Relaxed structures: MnNiGe

Films of MnNiGe with (11-20) faces were cut to different thicknesses. Each has the bulk's composition, and bare surfaces. Indices refer to the conventional cell of the ordered crystal (P63/mmc). The in-plane lattice was held at the bulk's, and all atoms relaxed.

MnNiGe (P63/mmc), spin-polarized, relaxed in PBE (GPAW):
{"group": "P6_3/mmc", "cell": {"a": 4.079, "c": 5.262}, "sites": [["Ge", "2c", "1/3", "2/3", 0.25], ["Mn", "2a", 0, 0, 0], ["Ni", "2d", "1/3", "2/3", 0.75]]}

The (11-20) surface of MnNiGe (P63/mmc), 4.1 Å film, spin-polarized, relaxed in PBE (GPAW):
12
Lattice="5.2606 0 0 0 7.0652 0 0 0 15.0425" pbc="T T F"
Ge 3.945 1.358 6.284
Ge 1.315 5.707 6.284
Ni 1.315 1.288 6.413
Ni 3.945 5.777 6.413
Mn 0 3.533 6.883
Mn 2.63 3.533 6.883
Mn 0 0 8.16
Mn 2.63 0 8.16
Ni 3.945 2.244 8.629
Ni 1.315 4.821 8.629
Ge 1.315 2.174 8.759
Ge 3.945 4.891 8.759

The (11-20) surface of MnNiGe (P63/mmc), 6.1 Å film, spin-polarized, relaxed in PBE (GPAW):
18
Lattice="5.2606 0 0 0 7.0652 0 0 0 17.0849" pbc="T T F"
Ge 3.945 1.28 6.338
Ge 1.315 5.786 6.338
Ni 1.315 1.124 6.516
Ni 3.945 5.941 6.516
Mn 0 3.533 6.576
Mn 2.63 3.533 6.576
Mn 0 0 8.542
Mn 2.63 0 8.542
Ge 1.315 2.326 8.542
Ni 3.945 2.305 8.542
Ge 3.945 4.739 8.542
Ni 1.315 4.76 8.542
Mn 0 3.533 10.509
Mn 2.63 3.533 10.509
Ni 1.315 1.124 10.569
Ni 3.945 5.941 10.569
Ge 3.945 1.28 10.747
Ge 1.315 5.786 10.747

The (11-20) surface of MnNiGe (P63/mmc), 8.2 Å film, spin-polarized, relaxed in PBE (GPAW):
24
Lattice="5.2606 0 0 0 7.0652 0 0 0 19.1274" pbc="T T F"
Ge 3.945 1.312 6.353
Ge 1.315 5.753 6.353
Ni 1.315 1.105 6.484
Ni 3.945 5.961 6.484
Mn 0 3.533 6.591
Mn 2.63 3.533 6.591
Mn 0 0 8.468
Mn 2.63 0 8.468
Ge 1.315 2.358 8.501
Ge 3.945 4.708 8.501
Ni 3.945 2.331 8.613
Ni 1.315 4.735 8.613
Ni 1.315 1.202 10.514
Ni 3.945 5.863 10.514
Ge 3.945 1.175 10.626
Ge 1.315 5.89 10.626
Mn 0 3.533 10.66
Mn 2.63 3.533 10.66
Mn 0 0 12.537
Mn 2.63 0 12.537
Ni 3.945 2.428 12.643
Ni 1.315 4.637 12.643
Ge 1.315 2.221 12.774
Ge 3.945 4.844 12.774
